Relaxed structures: Ta2Ru3Si2

One point defect at a time was put into Ta2Ru3Si2: Si vacancy (11-fold site); Si-on-Ru antisite (site 1 of 3). The perfect cell has 28 atoms. Its lattice was held, and the atoms relaxed.

Ta2Ru3Si2 (R3m), relaxed in r2SCAN (our DFT code):
{"group": "R3m", "cell": {"a": 4.236, "c": 20.673}, "sites": [["Ru", "3a", 0, 0, 0.1286], ["Ru", "3a", 0, 0, 0.3811], ["Ru", "3a", 0, 0, 0.8781], ["Si", "3a", 0, 0, 0.2588], ["Si", "3a", 0, 0, 0.7488], ["Ta", "3a", 0, 0, 0.0001], ["Ta", "3a", 0, 0, 0.5104]]}

Ta2Ru3Si2 (R3m), relaxed in PBEsol (VASP):
{"group": "R3m", "cell": {"a": 4.223, "c": 20.594}, "sites": [["Ru", "3a", 0, 0, 0.1221], ["Ru", "3a", 0, 0, 0.6187], ["Ru", "3a", 0, 0, 0.8714], ["Si", "3a", 0, 0, 0.2515], ["Si", "3a", 0, 0, 0.741], ["Ta", "3a", 0, 0, 0.4893], ["Ta", "3a", 0, 0, 0.9999]]}

Ta2Ru3Si2 (R3m), relaxed in LDA (our DFT code):
{"group": "R3m", "cell": {"a": 4.196, "c": 20.478}, "sites": [["Ru", "3a", 0, 0, 0.122], ["Ru", "3a", 0, 0, 0.6188], ["Ru", "3a", 0, 0, 0.8715], ["Si", "3a", 0, 0, 0.2515], ["Si", "3a", 0, 0, 0.7409], ["Ta", "3a", 0, 0, 0.4894], ["Ta", "3a", 0, 0, 0.9999]]}

Ta2Ru3Si2 (R3m), relaxed in vdW-DF3-opt1 (Quantum ESPRESSO):
{"group": "R3m", "cell": {"a": 4.237, "c": 20.697}, "sites": [["Ru", "3a", 0, 0, 0.1218], ["Ru", "3a", 0, 0, 0.6188], ["Ru", "3a", 0, 0, 0.8714], ["Si", "3a", 0, 0, 0.2517], ["Si", "3a", 0, 0, 0.7409], ["Ta", "3a", 0, 0, 0.4895], ["Ta", "3a", 0, 0, 0.9999]]}

A neutral Si vacancy (11-fold site) in Ta2Ru3Si2 (R3m), 28-atom cell, relaxed in r2SCAN (our DFT code):
{"group": "R3m", "cell": {"a": 8.472, "c": 20.673}, "sites": [["Ru", "3a", 0, 0, 0.3785], ["Ru", "3a", 0, 0, 0.6298], ["Ru", "3a", 0, 0, 0.8806], ["Ru", "9b", 0.1671, 0.3342, 0.2148], ["Ru", "9b", 0.1708, 0.3417, 0.961], ["Ru", "9b", 0.1738, 0.3476, 0.7102], ["Si", "3a", 0, 0, 0.2491], ["Si", "9b", 0.001, 0.5005, 0.2475], ["Si", "9b", 0.1669, 0.3338, 0.0927], ["Ta", "3a", 0, 0, 0.0074], ["Ta", "3a", 0, 0, 0.5004], ["Ta", "9b", 0.0012, 0.5006, 0.5003], ["Ta", "9b", 0.1699, 0.3399, 0.3466]]}

A neutral Si vacancy (11-fold site) in Ta2Ru3Si2 (R3m), 28-atom cell, relaxed in PBEsol (VASP):
{"group": "R3m", "cell": {"a": 8.446, "c": 20.594}, "sites": [["Ru", "3a", 0, 0, 0.3784], ["Ru", "3a", 0, 0, 0.6299], ["Ru", "3a", 0, 0, 0.8804], ["Ru", "9b", 0.1671, 0.3342, 0.215], ["Ru", "9b", 0.171, 0.3419, 0.961], ["Ru", "9b", 0.1738, 0.3476, 0.7099], ["Si", "3a", 0, 0, 0.2483], ["Si", "9b", 0.0013, 0.5007, 0.2474], ["Si", "9b", 0.1667, 0.3334, 0.0929], ["Ta", "3a", 0, 0, 0.0071], ["Ta", "3a", 0, 0, 0.5004], ["Ta", "9b", 0.0021, 0.501, 0.5], ["Ta", "9b", 0.1701, 0.3402, 0.3472]]}

A neutral Si vacancy (11-fold site) in Ta2Ru3Si2 (R3m), 28-atom cell, relaxed in LDA (our DFT code):
{"group": "R3m", "cell": {"a": 8.391, "c": 20.478}, "sites": [["Ru", "3a", 0, 0, 0.3786], ["Ru", "3a", 0, 0, 0.63], ["Ru", "3a", 0, 0, 0.8805], ["Ru", "9b", 0.1671, 0.3342, 0.215], ["Ru", "9b", 0.171, 0.342, 0.961], ["Ru", "9b", 0.1739, 0.3478, 0.7099], ["Si", "3a", 0, 0, 0.2482], ["Si", "9b", 0, 0.5, 0.7597], ["Si", "9b", 0.0015, 0.5007, 0.2474], ["Ta", "3a", 0, 0, 0.0071], ["Ta", "3a", 0, 0, 0.5004], ["Ta", "9b", 0.0026, 0.5013, 0.5], ["Ta", "9b", 0.1701, 0.3402, 0.3471]]}

A neutral Si vacancy (11-fold site) in Ta2Ru3Si2 (R3m), 28-atom cell, relaxed in vdW-DF3-opt1 (Quantum ESPRESSO):
{"group": "R3m", "cell": {"a": 8.474, "c": 20.697}, "sites": [["Ru", "3a", 0, 0, 0.3788], ["Ru", "3a", 0, 0, 0.6302], ["Ru", "3a", 0, 0, 0.8803], ["Ru", "9b", 0.1671, 0.3343, 0.2149], ["Ru", "9b", 0.1709, 0.3419, 0.961], ["Ru", "9b", 0.1738, 0.3475, 0.7102], ["Si", "3a", 0, 0, 0.248], ["Si", "9b", 0.0013, 0.5007, 0.2472], ["Si", "9b", 0.1667, 0.3334, 0.0931], ["Ta", "3a", 0, 0, 0.0071], ["Ta", "3a", 0, 0, 0.5005], ["Ta", "9b", 0.0025, 0.5013, 0.5], ["Ta", "9b", 0.17, 0.3401, 0.3469]]}

A neutral Si-on-Ru antisite (site 1 of 3) in Ta2Ru3Si2 (R3m), 28-atom cell, spin-polarized, relaxed in r2SCAN (our DFT code):
{"group": "R3m", "cell": {"a": 8.472, "c": 20.673}, "sites": [["Ru", "3a", 0, 0, 0.1253], ["Ru", "3a", 0, 0, 0.3818], ["Ru", "9b", 0.0019, 0.5009, 0.3817], ["Ru", "9b", 0.1686, 0.3372, 0.2132], ["Ru", "9b", 0.1705, 0.3409, 0.4643], ["Si", "3a", 0, 0, 0.2586], ["Si", "3a", 0, 0, 0.742], ["Si", "3a", 0, 0, 0.8688], ["Si", "9b", 0.003, 0.5015, 0.2606], ["Si", "9b", 0.0035, 0.5018, 0.7492], ["Ta", "3a", 0, 0, 0.5089], ["Ta", "3a", 0, 0, 0.991], ["Ta", "9b", 0.0027, 0.5014, 0.0013], ["Ta", "9b", 0.1683, 0.3366, 0.8456]]}

A neutral Si-on-Ru antisite (site 1 of 3) in Ta2Ru3Si2 (R3m), 28-atom cell, spin-polarized, relaxed in PBEsol (VASP):
{"group": "R3m", "cell": {"a": 8.446, "c": 20.594}, "sites": [["Ru", "3a", 0, 0, 0.6251], ["Ru", "3a", 0, 0, 0.882], ["Ru", "9b", 0.0015, 0.5007, 0.882], ["Ru", "9b", 0.1685, 0.3371, 0.713], ["Ru", "9b", 0.1706, 0.3412, 0.9643], ["Si", "3a", 0, 0, 0.2406], ["Si", "3a", 0, 0, 0.3683], ["Si", "3a", 0, 0, 0.7587], ["Si", "9b", 0.0033, 0.5017, 0.2489], ["Si", "9b", 0.0047, 0.5023, 0.7607], ["Ta", "3a", 0, 0, 0.0089], ["Ta", "3a", 0, 0, 0.4911], ["Ta", "9b", 0.0031, 0.5015, 0.5013], ["Ta", "9b", 0.1685, 0.3369, 0.3462]]}

A neutral Si-on-Ru antisite (site 1 of 3) in Ta2Ru3Si2 (R3m), 28-atom cell, spin-polarized, relaxed in LDA (our DFT code) (doubtful):
{"group": "R3m", "cell": {"a": 8.391, "c": 20.478}, "sites": [["Ru", "3a", 0, 0, 0.125], ["Ru", "3a", 0, 0, 0.3819], ["Ru", "9b", 0.0014, 0.5007, 0.3819], ["Ru", "9b", 0.1688, 0.3376, 0.2132], ["Ru", "9b", 0.1707, 0.3414, 0.4644], ["Si", "3a", 0, 0, 0.2588], ["Si", "3a", 0, 0, 0.7408], ["Si", "3a", 0, 0, 0.8687], ["Si", "9b", 0.003, 0.5015, 0.7487], ["Si", "9b", 0.0036, 0.5018, 0.2608], ["Ta", "3a", 0, 0, 0.5088], ["Ta", "3a", 0, 0, 0.9911], ["Ta", "9b", 0.0026, 0.5013, 0.0014], ["Ta", "9b", 0.1687, 0.3374, 0.8459]]}
